Relaxed structures: LaRuSi3

In LaRuSi3, every Ru atom was replaced by Cu or Os. Each began in the structure of LaRuSi3, and the atoms and the lattice relaxed within its symmetry.

LaRuSi3 (I4mm), relaxed in r2SCAN (our DFT code):
{"group": "I4mm", "cell": {"a": 4.26, "c": 9.985}, "sites": [["La", "2a", 0, 0, 0.9995], ["Ru", "2a", 0, 0, 0.6563], ["Si", "2a", 0, 0, 0.419], ["Si", "4b", 0, 0.5, 0.2614]]}

LaRuSi3 (I4mm), relaxed in vdW-DF2 (VASP):
{"group": "I4mm", "cell": {"a": 4.409, "c": 10.173}, "sites": [["La", "2a", 0, 0, 0.9989], ["Ru", "2a", 0, 0, 0.6571], ["Si", "2a", 0, 0, 0.42], ["Si", "4b", 0, 0.5, 0.2608]]}

LaRuSi3 (I4mm), relaxed in HSE06 (our DFT code):
{"group": "I4mm", "cell": {"a": 4.235, "c": 9.961}, "sites": [["La", "2a", 0, 0, 0.9989], ["Ru", "2a", 0, 0, 0.6568], ["Si", "2a", 0, 0, 0.4204], ["Si", "4b", 0, 0.5, 0.2608]]}

LaRuSi3 (I4mm), relaxed in HSE12s (our DFT code):
{"group": "I4mm", "cell": {"a": 4.23, "c": 9.946}, "sites": [["La", "2a", 0, 0, 0.999], ["Ru", "2a", 0, 0, 0.657], ["Si", "2a", 0, 0, 0.4204], ["Si", "4b", 0, 0.5, 0.2605]]}

LaCuSi3 (I4mm), relaxed in PBEsol (our DFT code):
{"group": "I4mm", "cell": {"a": 4.326, "c": 9.234}, "sites": [["Cu", "2a", 0, 0, 0.6532], ["La", "2a", 0, 0, 0.0143], ["Si", "2a", 0, 0, 0.3969], ["Si", "4b", 0, 0.5, 0.2666]]}

LaCuSi3 (I4mm), relaxed in vdW-DF2 (VASP):
{"group": "I4mm", "cell": {"a": 4.547, "c": 9.499}, "sites": [["Cu", "2a", 0, 0, 0.6521], ["La", "2a", 0, 0, 0.018], ["Si", "2a", 0, 0, 0.3914], ["Si", "4b", 0, 0.5, 0.2681]]}

LaCuSi3 (I4mm), relaxed in HSE06 (our DFT code):
{"group": "I4mm", "cell": {"a": 4.364, "c": 9.341}, "sites": [["Cu", "2a", 0, 0, 0.6519], ["La", "2a", 0, 0, 0.0162], ["Si", "2a", 0, 0, 0.3948], ["Si", "4b", 0, 0.5, 0.2673]]}

LaCuSi3 (I4mm), relaxed in HSE12s (our DFT code):
{"group": "I4mm", "cell": {"a": 4.366, "c": 9.366}, "sites": [["Cu", "2a", 0, 0, 0.6511], ["La", "2a", 0, 0, 0.0169], ["Si", "2a", 0, 0, 0.3939], ["Si", "4b", 0, 0.5, 0.2679]]}

LaOsSi3 (I4mm), relaxed in r2SCAN (our DFT code):
{"group": "I4mm", "cell": {"a": 4.283, "c": 10.009}, "sites": [["La", "2a", 0, 0, 0.9986], ["Os", "2a", 0, 0, 0.6561], ["Si", "2a", 0, 0, 0.4207], ["Si", "4b", 0, 0.5, 0.2611]]}

LaOsSi3 (I4mm), relaxed in PBEsol (our DFT code):
{"group": "I4mm", "cell": {"a": 4.247, "c": 9.951}, "sites": [["La", "2a", 0, 0, 0.9991], ["Os", "2a", 0, 0, 0.6553], ["Si", "2a", 0, 0, 0.4193], ["Si", "4b", 0, 0.5, 0.2619]]}

LaOsSi3 (I4mm), relaxed in HSE06 (our DFT code):
{"group": "I4mm", "cell": {"a": 4.262, "c": 9.989}, "sites": [["La", "2a", 0, 0, 0.9981], ["Os", "2a", 0, 0, 0.6564], ["Si", "2a", 0, 0, 0.4217], ["Si", "4b", 0, 0.5, 0.2607]]}
